Relaxed structures: HfZrC2

A uniaxial stress strained HfZrC2 along [100]. Positive strain is tensile. Indices refer to the conventional cell of the ordered crystal (P4/mmm). On the cubic axes of the simpler crystal in which Zr and Hf aren't told apart, [100] is of the type <110>. The atoms and the rest of the lattice relaxed, so that the only stress is the imposed one.

HfZrC2 (P4/mmm), relaxed in LDA (VASP):
{"group": "P4/mmm", "cell": {"a": 3.262, "c": 4.612}, "sites": [["C", "1b", 0, 0, 0.5], ["C", "1c", 0.5, 0.5, 0], ["Hf", "1a", 0, 0, 0], ["Zr", "1d", 0.5, 0.5, 0.5]]}

HfZrC2 (P4/mmm), -1.5% uniaxial strain along [100], relaxed in LDA (VASP):
{"group": "Pmmm", "cell": {"a": 3.213, "b": 3.277, "c": 4.622}, "sites": [["C", "1c", 0, 0, 0.5], ["C", "1f", 0.5, 0.5, 0], ["Hf", "1a", 0, 0, 0], ["Zr", "1h", 0.5, 0.5, 0.5]]}

HfZrC2 (P4/mmm), -3% uniaxial strain along [100], relaxed in LDA (VASP):
{"group": "Pmmm", "cell": {"a": 3.164, "b": 3.293, "c": 4.631}, "sites": [["C", "1c", 0, 0, 0.5], ["C", "1f", 0.5, 0.5, 0], ["Hf", "1a", 0, 0, 0], ["Zr", "1h", 0.5, 0.5, 0.5]]}

HfZrC2 (P4/mmm), -4.5% uniaxial strain along [100], relaxed in LDA (VASP):
{"group": "Pmmm", "cell": {"a": 3.115, "b": 3.311, "c": 4.639}, "sites": [["C", "1c", 0, 0, 0.5], ["C", "1f", 0.5, 0.5, 0], ["Hf", "1a", 0, 0, 0], ["Zr", "1h", 0.5, 0.5, 0.5]]}

HfZrC2 (P4/mmm), -4.5% uniaxial strain along [100], other dimensions held, relaxed in LDA (VASP):
{"group": "Pmmm", "cell": {"a": 3.115, "b": 3.262, "c": 4.612}, "sites": [["C", "1c", 0, 0, 0.5], ["C", "1f", 0.5, 0.5, 0], ["Hf", "1a", 0, 0, 0], ["Zr", "1h", 0.5, 0.5, 0.5]]}
